Crystal record: PCl3 (P-1)

PCl3 was derived from P (Cmce) by replacing 75% of the P by As in an ordered pattern, then replacing As by Cl.

How was it computed?
r2SCAN+D3(BJ): meta-GGA DFT (our DFT code), gave the structure
G0W0@PBE: many-body GW (VASP), at the r2SCAN+D3(BJ) geometry

Computing times, on virtual CPUs of a shared AMD EPYC server
Method | k-points | One run
r2SCAN+D3(BJ) (our DFT code) | 5×5×5 | 77 s on 1 CPU
r2SCAN+D3(BJ) (VASP) | 5×5×5 | not given
r2SCAN+rVV10 (VASP) | 5×5×5 | not given
r2SCAN-L (VASP) | 5×5×5 | not given
PBE0 (our DFT code) | 3×3×3 | 50 s on 1 CPU
HSE06+D3(BJ) (our DFT code) | 5×5×5 | 2 min on 2 CPUs
HSE06+D3(BJ) (VASP) | 6×6×6 | not given
G0W0@PBE (VASP) | 4×4×3 | not given
evGW0@r2SCAN (VASP) | 3×3×2 | not given
G0W0+BSE (VASP) | 5×5×5 | not given
One run is the wall time to compute the 8-atom cell from scratch, at fixed geometry with those k-points, plus any analysis of its bands, orbitals and charges, which differs between methods. HSE06+D3(BJ) (VASP) takes its exact exchange from every second k-point along each axis. The time of a method with +BSE in its name includes its semilocal bands and screening, but not the run whose gap it borrows.

An atom moved by 2.8 Å as the cell relaxed, so its bonds may not be those that it was built with. The cell's proportions changed by 71% as it relaxed. The G0W0@PBE k-mesh misses a band edge, which was reached by a step of 0.14 eV along the r2SCAN+D3(BJ) bands. The formation energy's elemental references include orthorhombic P.

What does the calculation predict?
Method | Band gap (eV) | Formation energy (eV/atom) | Volume per atom (Å³)
r2SCAN+D3(BJ) | 3.75 | −0.857 | 27.84
G0W0@PBE | 5.77 | n/a | n/a

In r2SCAN+D3(BJ) the gap is indirect; the valence edge is mainly Cl p and P p; the conduction edge is mainly P p and Cl p. The self-consistent evGW0@r2SCAN in the program VASP gives a band gap of 6.29 eV. Local-orbital LDA in the program CP2K disagrees on the volume per atom, giving 24.49 Å³. The machine-learned potential PET-OMAD-S+D3(BJ) disagrees on the volume per atom, giving 25.46 Å³. Excitons were added by the Bethe-Salpeter equation (G0W0+BSE, in VASP), on r2SCAN bands moved rigidly to the gap of G0W0@PBE. In tests, such excitons' binding energies lay 10 to 90% above those of published calculations. The ions are held still. In a polar crystal their screening weakens the real binding, at times severalfold if it is well under 1 eV. The equation's k-mesh and limited bands can put its refractive index 5% off, or 10% near the absorption edge. Too narrow a borrowed gap puts the excitons too low by as much, and an index too high. In G0W0+BSE, the lowest direct exciton's binding energy is 1.64 eV, the lowest bright exciton's energy is 4.32 eV and the mean refractive index at 589 nm is 1.83. The binding energy counts from the smallest direct gap, and that exciton is bright.

What is known of its stability?
At 0 K, r2SCAN+D3(BJ) finds no imaginary vibration at the zone centre.

Where are the atoms?
Triclinic, P-1 (No. 2), with a = 5.800 Å, b = 6.046 Å, c = 7.778 Å, α = 68.3°, β = 76.6°, γ = 61.8°
Cl 2i (0.909, 0.074, 0.221), 2i (0.298, 0.339, 0.327), 2i (0.616, 0.688, 0.152)
P 2i (0.641, 0.344, 0.353)